Relaxed structures: MnFeCo3Ni3

Biaxial strain was applied to MnFeCo3Ni3 in the (001) plane. Positive strain is tensile. The atoms and the rest of the lattice relaxed, so that the only stress is the imposed one.

MnFeCo3Ni3 (P-4m2), spin-polarized, relaxed in PBEsol (VASP):
{"group": "P-4m2", "cell": {"a": 3.511, "c": 6.873}, "sites": [["Co", "1b", 0.5, 0.5, 0], ["Co", "2g", 0, 0.5, 0.2445], ["Fe", "1a", 0, 0, 0], ["Mn", "1d", 0, 0, 0.5], ["Ni", "1c", 0.5, 0.5, 0.5], ["Ni", "2g", 0, 0.5, 0.7509]]}

MnFeCo3Ni3 (P-4m2), +1.2% biaxial strain in the (001) plane, spin-polarized, relaxed in PBEsol (VASP):
{"group": "P-4m2", "cell": {"a": 3.553, "c": 6.776}, "sites": [["Co", "1b", 0.5, 0.5, 0], ["Co", "2g", 0, 0.5, 0.244], ["Fe", "1a", 0, 0, 0], ["Mn", "1d", 0, 0, 0.5], ["Ni", "1c", 0.5, 0.5, 0.5], ["Ni", "2g", 0, 0.5, 0.7512]]}

MnFeCo3Ni3 (P-4m2), +2.4% biaxial strain in the (001) plane, spin-polarized, relaxed in PBEsol (VASP):
{"group": "P-4m2", "cell": {"a": 3.595, "c": 6.677}, "sites": [["Co", "1b", 0.5, 0.5, 0], ["Co", "2g", 0, 0.5, 0.2435], ["Fe", "1a", 0, 0, 0], ["Mn", "1d", 0, 0, 0.5], ["Ni", "1c", 0.5, 0.5, 0.5], ["Ni", "2g", 0, 0.5, 0.7515]]}

MnFeCo3Ni3 (P-4m2), +3.6% biaxial strain in the (001) plane, spin-polarized, relaxed in PBEsol (VASP):
{"group": "P-4m2", "cell": {"a": 3.638, "c": 6.577}, "sites": [["Co", "1b", 0.5, 0.5, 0], ["Co", "2g", 0, 0.5, 0.243], ["Fe", "1a", 0, 0, 0], ["Mn", "1d", 0, 0, 0.5], ["Ni", "1c", 0.5, 0.5, 0.5], ["Ni", "2g", 0, 0.5, 0.7518]]}

MnFeCo3Ni3 (P-4m2), +3.6% biaxial strain in the (001) plane, other dimensions held, spin-polarized, relaxed in PBEsol (VASP):
{"group": "P-4m2", "cell": {"a": 3.638, "c": 6.873}, "sites": [["Co", "1b", 0.5, 0.5, 0], ["Co", "2g", 0, 0.5, 0.2412], ["Fe", "1a", 0, 0, 0], ["Mn", "1d", 0, 0, 0.5], ["Ni", "1c", 0.5, 0.5, 0.5], ["Ni", "2g", 0, 0.5, 0.7528]]}
